Relaxed structures: GaSc3O6

Biaxial strain was applied to GaSc3O6 in the (0001) plane. Positive strain is tensile. The atoms and the rest of the lattice relaxed, so that the only stress is the imposed one.

GaSc3O6 (R3), -0.5% biaxial strain in the (0001) plane, relaxed in r2SCAN (VASP):
{"group": "R3", "cell": {"a": 5.236, "c": 14.129}, "sites": [["Ga", "3a", 0, 0, 0.6474], ["O", "9b", 0.0068, 0.2971, 0.7477], ["O", "9b", 0.0158, 0.6461, 0.9173], ["Sc", "3a", 0, 0, 0.144], ["Sc", "3a", 0, 0, 0.3558], ["Sc", "3a", 0, 0, 0.8579]]}

GaSc3O6 (R3), -0.5% biaxial strain in the (0001) plane, relaxed in PBEsol (VASP):
{"group": "R3", "cell": {"a": 5.218, "c": 14.053}, "sites": [["Ga", "3a", 0, 0, 0.6467], ["O", "9b", 0.0062, 0.2972, 0.748], ["O", "9b", 0.0175, 0.6474, 0.9171], ["Sc", "3a", 0, 0, 0.1438], ["Sc", "3a", 0, 0, 0.3562], ["Sc", "3a", 0, 0, 0.858]]}

GaSc3O6 (R3), -0.5% biaxial strain in the (0001) plane, relaxed in optB88-vdW (CP2K):
{"group": "R3", "cell": {"a": 5.258, "c": 14.166}, "sites": [["Ga", "3a", 0, 0, 0.3553], ["O", "9b", 0.0354, 0.682, 0.416], ["O", "9b", 0.0398, 0.3683, 0.9179], ["Sc", "3a", 0, 0, 0.1429], ["Sc", "3a", 0, 0, 0.6435], ["Sc", "3a", 0, 0, 0.8565]]}

GaSc3O6 (R3), +0.5% biaxial strain in the (0001) plane, relaxed in r2SCAN (VASP):
{"group": "R3", "cell": {"a": 5.289, "c": 14.001}, "sites": [["Ga", "3a", 0, 0, 0.6466], ["O", "9b", 0.0068, 0.2966, 0.7478], ["O", "9b", 0.0164, 0.646, 0.9173], ["Sc", "3a", 0, 0, 0.1434], ["Sc", "3a", 0, 0, 0.3567], ["Sc", "3a", 0, 0, 0.8582]]}

GaSc3O6 (R3), +0.5% biaxial strain in the (0001) plane, relaxed in PBEsol (VASP):
{"group": "R3", "cell": {"a": 5.271, "c": 13.92}, "sites": [["Ga", "3a", 0, 0, 0.6459], ["O", "9b", 0.0062, 0.2967, 0.7481], ["O", "9b", 0.0182, 0.6474, 0.9171], ["Sc", "3a", 0, 0, 0.1432], ["Sc", "3a", 0, 0, 0.3572], ["Sc", "3a", 0, 0, 0.8582]]}

GaSc3O6 (R3), +0.5% biaxial strain in the (0001) plane, relaxed in optB88-vdW (CP2K):
{"group": "R3", "cell": {"a": 5.31, "c": 14.039}, "sites": [["Ga", "3a", 0, 0, 0.3561], ["O", "9b", 0.036, 0.682, 0.416], ["O", "9b", 0.0401, 0.3687, 0.9178], ["Sc", "3a", 0, 0, 0.1427], ["Sc", "3a", 0, 0, 0.6426], ["Sc", "3a", 0, 0, 0.857]]}

GaSc3O6 (R3), +1% biaxial strain in the (0001) plane, relaxed in optB88-vdW (CP2K):
{"group": "R3", "cell": {"a": 5.337, "c": 13.976}, "sites": [["Ga", "3a", 0, 0, 0.3565], ["O", "9b", 0.0363, 0.682, 0.416], ["O", "9b", 0.0403, 0.3689, 0.9178], ["Sc", "3a", 0, 0, 0.1426], ["Sc", "3a", 0, 0, 0.6421], ["Sc", "3a", 0, 0, 0.8573]]}

GaSc3O6 (R3), +1% biaxial strain in the (0001) plane, other dimensions held, relaxed in r2SCAN (VASP):
{"group": "R3", "cell": {"a": 5.315, "c": 14.066}, "sites": [["Ga", "3a", 0, 0, 0.6464], ["O", "9b", 0.0066, 0.2966, 0.7479], ["O", "9b", 0.0166, 0.6464, 0.9174], ["Sc", "3a", 0, 0, 0.1434], ["Sc", "3a", 0, 0, 0.3565], ["Sc", "3a", 0, 0, 0.8578]]}

GaSc3O6 (R3), +1% biaxial strain in the (0001) plane, other dimensions held, relaxed in PBEsol (VASP):
{"group": "R3", "cell": {"a": 5.297, "c": 13.986}, "sites": [["Ga", "3a", 0, 0, 0.3542], ["O", "9b", 0.0372, 0.6855, 0.4162], ["O", "9b", 0.0425, 0.3699, 0.9184], ["Sc", "3a", 0, 0, 0.1422], ["Sc", "3a", 0, 0, 0.643], ["Sc", "3a", 0, 0, 0.8568]]}

GaSc3O6 (R3), +1% biaxial strain in the (0001) plane, other dimensions held, relaxed in optB88-vdW (CP2K):
{"group": "R3", "cell": {"a": 5.337, "c": 14.102}, "sites": [["Ga", "3a", 0, 0, 0.3564], ["O", "9b", 0.0358, 0.6816, 0.4159], ["O", "9b", 0.0398, 0.3685, 0.9176], ["Sc", "3a", 0, 0, 0.1431], ["Sc", "3a", 0, 0, 0.6427], ["Sc", "3a", 0, 0, 0.857]]}
